C10H6As4Te4 (Fmmm)

This crystal was built from C10H6N4O4 (Fmmm) by replacing N by As, then replacing O by Te.

Method
Structure relaxed by r2SCAN+D3(BJ) in our DFT code. Relaxed separately: the hybrid HSE06+D3(BJ) (our DFT code) and rVV10 (our DFT code).

Computing times, on virtual CPUs of a shared AMD EPYC server
Method | k-points | One run
r2SCAN+D3(BJ) (our DFT code) | 6×6×6 | 2.8 min on 2 CPUs
r2SCAN+D3(BJ) (VASP) | 6×6×6 | not given
rVV10 (our DFT code) | 6×6×6 | 90 s on 2 CPUs
r2SCAN+D3(BJ)-ATM (our DFT code) | 6×6×6 | 77 s on 2 CPUs
SCAN+rVV10 (VASP) | 6×6×6 | not given
HISS (our DFT code) | 3×3×3 | 48 s on 4 CPUs
HSE06+D3(BJ) (our DFT code) | 6×6×6 | 86 s on 16 CPUs
One run is the wall time to compute the 24-atom cell from scratch, at fixed geometry with those k-points, plus any analysis of its bands, orbitals and charges, which differs between methods.

An atom moved by 1.1 Å as the cell relaxed, so its bonds may not be those that it was built with. The cell's proportions changed by 28% as it relaxed. A machine-learned potential finds that this structure, once disturbed, distorts and gains at least 37 meV per atom. Spin-orbit coupling is left out of the properties listed below, though the crystal holds Te. The formation energy's elemental references include diamond-cubic C. HSE06+D3(BJ) (our DFT code): In tests on layered crystals, this functional made a layer's own lattice about 1% too small, and put the layers about 3% too close.

Structure
data_C10H6As4Te4
_symmetry_space_group_name_H-M 'Fmmm'
_symmetry_Int_Tables_number 69
_cell_length_a 7.774
_cell_length_b 11.159
_cell_length_c 21.422
_cell_angle_alpha 90
_cell_angle_beta 90
_cell_angle_gamma 90
loop_
_atom_site_label
_atom_site_fract_x
_atom_site_fract_y
_atom_site_fract_z
H1 0 0.2161 0
H2 0 0.144 0.3261
C1 0 0.1191 0
C2 0 0.0654 0.059
C3 0 0.1417 0.1125
As1 0 0.1043 0.196
Te1 0 0.3306 0.0973

Properties
Method | Band gap (eV) | Formation energy (eV/atom) | Volume per atom (Å³) | Harmonic-mean electron mass (m_e)
r2SCAN+D3(BJ) | 0.52 | 0.425 | 19.36 | 0.734
HSE06+D3(BJ) | 0.71 | 0.507 | 18.16 | n/a
rVV10 | 0.21 | 0.409 | 19.04 | n/a

In r2SCAN+D3(BJ) the gap is indirect; the valence edge is mainly Te p and C p; the conduction edge is mainly C p. The hybrid HISS in our DFT code disagrees on the band gap, giving 0.99 eV.

Stability
At 0 K, rVV10 finds it unstable, with imaginary vibration at the zone centre (down to 90i cm⁻¹). In r2SCAN+D3(BJ) it is unstable against its elements.